Relaxed structures: MgCd3Zn3Se7

In MgCd3Zn3Se7, every Mg atom was replaced by Be, Sn or Hg. Each began in the structure of MgCd3Zn3Se7, and the atoms and the lattice relaxed within its symmetry.

MgCd3Zn3Se7 (R3m), relaxed in PBE+D3(BJ) (CP2K):
{"group": "R3m", "cell": {"a": 4.156, "c": 72.089}, "sites": [["Cd", "3a", 0, 0, 0.2864], ["Cd", "3a", 0, 0, 0.4296], ["Cd", "3a", 0, 0, 0.8577], ["Mg", "3a", 0, 0, 0.7135], ["Se", "3a", 0, 0, 0.0345], ["Se", "3a", 0, 0, 0.1767], ["Se", "3a", 0, 0, 0.3231], ["Se", "3a", 0, 0, 0.4661], ["Se", "3a", 0, 0, 0.6052], ["Se", "3a", 0, 0, 0.7486], ["Se", "3a", 0, 0, 0.8943], ["Zn", "3a", 0, 0, 0.0003], ["Zn", "3a", 0, 0, 0.1428], ["Zn", "3a", 0, 0, 0.5712]]}

SnCd3Zn3Se7 (R3m), unstable to distortion according to a learned potential, relaxed in PBEsol (Quantum ESPRESSO):
{"group": "R3m", "cell": {"a": 4.133, "c": 74.87}, "sites": [["Cd", "3a", 0, 0, 0.1409], ["Cd", "3a", 0, 0, 0.5649], ["Cd", "3a", 0, 0, 0.7167], ["Se", "3a", 0, 0, 0.1056], ["Se", "3a", 0, 0, 0.2457], ["Se", "3a", 0, 0, 0.3968], ["Se", "3a", 0, 0, 0.5297], ["Se", "3a", 0, 0, 0.6814], ["Se", "3a", 0, 0, 0.8209], ["Se", "3a", 0, 0, 0.9727], ["Sn", "3a", 0, 0, 0.2859], ["Zn", "3a", 0, 0, 0.0056], ["Zn", "3a", 0, 0, 0.4295], ["Zn", "3a", 0, 0, 0.8536]]}

HgCd3Zn3Se7 (R3m), relaxed in PBE+D3(BJ) (CP2K):
{"group": "R3m", "cell": {"a": 4.186, "c": 72.508}, "sites": [["Cd", "3a", 0, 0, 0.1418], ["Cd", "3a", 0, 0, 0.5693], ["Cd", "3a", 0, 0, 0.7144], ["Hg", "3a", 0, 0, 0.2864], ["Se", "3a", 0, 0, 0.1054], ["Se", "3a", 0, 0, 0.25], ["Se", "3a", 0, 0, 0.3951], ["Se", "3a", 0, 0, 0.5328], ["Se", "3a", 0, 0, 0.678], ["Se", "3a", 0, 0, 0.8224], ["Se", "3a", 0, 0, 0.9677], ["Zn", "3a", 0, 0, 0.0015], ["Zn", "3a", 0, 0, 0.4289], ["Zn", "3a", 0, 0, 0.8562]]}
